Relaxed structures: TlBi2Cl7

In TlBi2Cl7, one Tl atom in 4 was replaced by Mg or In. All runs used one cell of 40 atoms, in which the atoms and the lattice relaxed.

TlBi2Cl7 (P-1), relaxed in HSE06:
{"group": "P-1", "cell": {"a": 7.353, "b": 8.85, "c": 10.996, "alpha": 76.76, "beta": 73.63, "gamma": 72.05}, "sites": [["Bi", "2i", 0.3015, 0.6348, 0.1562], ["Bi", "2i", 0.4541, 0.2552, 0.5175], ["Cl", "2i", 0.0695, 0.271, 0.7951], ["Cl", "2i", 0.2266, 0.3494, 0.3532], ["Cl", "2i", 0.2721, 0.4748, 0.987], ["Cl", "2i", 0.2961, 0.8452, 0.3129], ["Cl", "2i", 0.3013, 0.96, 0.6123], ["Cl", "2i", 0.3045, 0.8759, 0.9781], ["Cl", "2i", 0.3309, 0.5642, 0.6319], ["Tl", "2i", 0.0467, 0.1792, 0.1357]]}

TlBi2Cl7 (P-1), relaxed in r2SCAN:
{"group": "P-1", "cell": {"a": 7.064, "b": 8.768, "c": 10.813, "alpha": 75.97, "beta": 72.74, "gamma": 72.67}, "sites": [["Bi", "2i", 0.3103, 0.632, 0.1612], ["Bi", "2i", 0.4329, 0.2553, 0.5254], ["Cl", "2i", 0.0819, 0.257, 0.7979], ["Cl", "2i", 0.1915, 0.3499, 0.3605], ["Cl", "2i", 0.2628, 0.4804, 0.9878], ["Cl", "2i", 0.2873, 0.8495, 0.3186], ["Cl", "2i", 0.3024, 0.9527, 0.6182], ["Cl", "2i", 0.3322, 0.8736, 0.9732], ["Cl", "2i", 0.3462, 0.5532, 0.6433], ["Tl", "2i", 0.0543, 0.1718, 0.131]]}

In substituting for Tl in TlBi2Cl7 (P-1), 1 in 4, relaxed in HSE06:
40
Lattice="-4.6663 8.4026 0.009 -4.0946 1.7332 10.466 10.0556 8.4332 -0.203" pbc="T T T"
Cl 2.154 12.85 0.029
Cl -0.551 4.445 0.13
Cl 8.215 9.51 0.072
Cl 0.858 9.49 0.165
In 1.187 1.681 1.237
Tl 3.951 10.152 1.281
Bi 4.446 5.622 1.515
Bi -2.922 5.61 1.624
Cl 2.135 6.508 2.045
Cl 4.819 14.922 1.955
Cl 5.502 7.667 3.106
Cl -1.859 7.646 3.201
Cl 6.492 11.984 3.492
Cl -0.874 11.987 3.636
Cl 2.676 12.729 3.739
Cl -0.014 4.311 3.828
Cl 1.859 9.43 3.959
Cl -5.492 9.407 4.063
Bi 2.928 15.534 4.878
Bi 0.227 7.113 4.97
Bi 1.063 11.466 5.307
Bi -1.617 3.044 5.393
Cl 6.792 9.161 6.214
Cl -0.582 9.146 6.308
Cl -1.372 5.848 6.544
Cl 1.326 14.266 6.455
Cl 2.165 6.62 6.679
Cl -5.19 6.585 6.784
Cl 3.181 10.924 7.077
Cl -4.199 10.902 7.175
Cl -0.828 12.073 8.221
Cl -3.52 3.663 8.354
Bi 4.207 12.967 8.657
Bi -3.144 12.943 8.761
Tl 4.673 8.4 8.864
Tl -2.648 8.405 9.001
Cl 0.456 9.075 10.107
Cl -0.846 5.71 10.25
Cl -6.931 9.059 10.201
Cl 1.841 14.12 10.152

In substituting for Tl in TlBi2Cl7 (P-1), 1 in 4, relaxed in PBEsol:
40
Lattice="-4.4409 8.1873 0.0193 -3.7559 1.7785 10 9.609 8.2382 0.0245" pbc="T T T"
Cl -0.469 4.316 0.103
Cl 2.118 12.518 0.129
Cl 0.698 9.262 0.287
Cl 7.722 9.29 0.291
In 1.05 1.509 1.171
Tl 3.701 9.786 1.258
Bi -2.604 5.415 1.691
Bi 4.415 5.432 1.694
Cl 2.032 6.491 2.086
Cl 4.617 14.712 2.108
Cl -1.727 7.578 3.147
Cl 5.282 7.591 3.175
Cl -0.19 4.353 3.521
Cl 2.398 12.564 3.549
Cl -1.069 11.814 3.747
Cl 5.96 11.82 3.715
Cl -5.183 9.277 3.845
Cl 1.839 9.304 3.853
Bi 0.502 6.958 4.653
Bi 3.086 15.171 4.673
Bi -1.665 3.052 5.37
Bi 0.913 11.267 5.402
Cl -0.442 8.921 6.183
Cl 6.592 8.945 6.194
Cl -4.544 6.403 6.338
Cl 2.473 6.452 6.358
Cl -0.98 5.657 6.507
Cl 1.609 13.871 6.534
Cl -3.864 10.617 6.868
Cl 3.179 10.648 6.869
Cl -3.188 3.519 7.949
Cl -0.611 11.728 7.955
Bi -3.008 12.764 8.362
Bi 4.022 12.797 8.356
Tl -2.284 8.381 8.778
Tl 0.266 16.573 8.777
Cl -6.318 8.89 9.729
Cl 0.729 8.91 9.743
Cl -0.701 5.652 9.948
Cl 1.886 13.873 9.963

In substituting for Tl in TlBi2Cl7 (P-1), 1 in 4, relaxed in r2SCAN:
40
Lattice="-4.4787 8.3489 -0.0018 -3.8296 1.7647 10.1867 9.6745 8.3923 -0.0601" pbc="T T T"
Cl -0.474 4.37 0.12
Cl 2.129 12.718 0.099
Cl 0.68 9.452 0.239
Cl 7.76 9.482 0.218
In -3.302 9.939 1.218
Tl 3.838 10.029 1.294
Bi -2.714 5.56 1.645
Bi 4.36 5.58 1.615
Cl 2.015 6.585 2.028
Cl 4.611 14.954 2.004
Cl -1.794 7.665 3.22
Cl 5.275 7.687 3.206
Cl -0.133 4.38 3.62
Cl 6.04 11.957 3.613
Cl 2.47 12.747 3.597
Cl -1.042 11.98 3.695
Cl -5.255 9.422 3.881
Cl 1.808 9.454 3.853
Bi 0.41 7.081 4.81
Bi 3.009 15.45 4.777
Bi -1.632 3.069 5.345
Bi 0.957 11.448 5.328
Cl 6.624 9.093 6.243
Cl -0.466 9.073 6.262
Cl -1.096 5.768 6.541
Cl -4.665 6.551 6.514
Cl 2.402 6.603 6.501
Cl 1.504 14.141 6.514
Cl -3.907 10.82 6.923
Cl 3.192 10.847 6.899
Cl -3.229 3.572 8.133
Cl -0.641 11.935 8.088
Bi -2.996 12.921 8.52
Bi 4.081 12.949 8.484
Tl -2.466 8.449 8.827
Tl 4.567 8.452 8.779
Cl -6.391 9.013 9.896
Cl 0.706 9.031 9.877
Cl 1.842 14.13 10.015
Cl -0.755 5.757 10.056
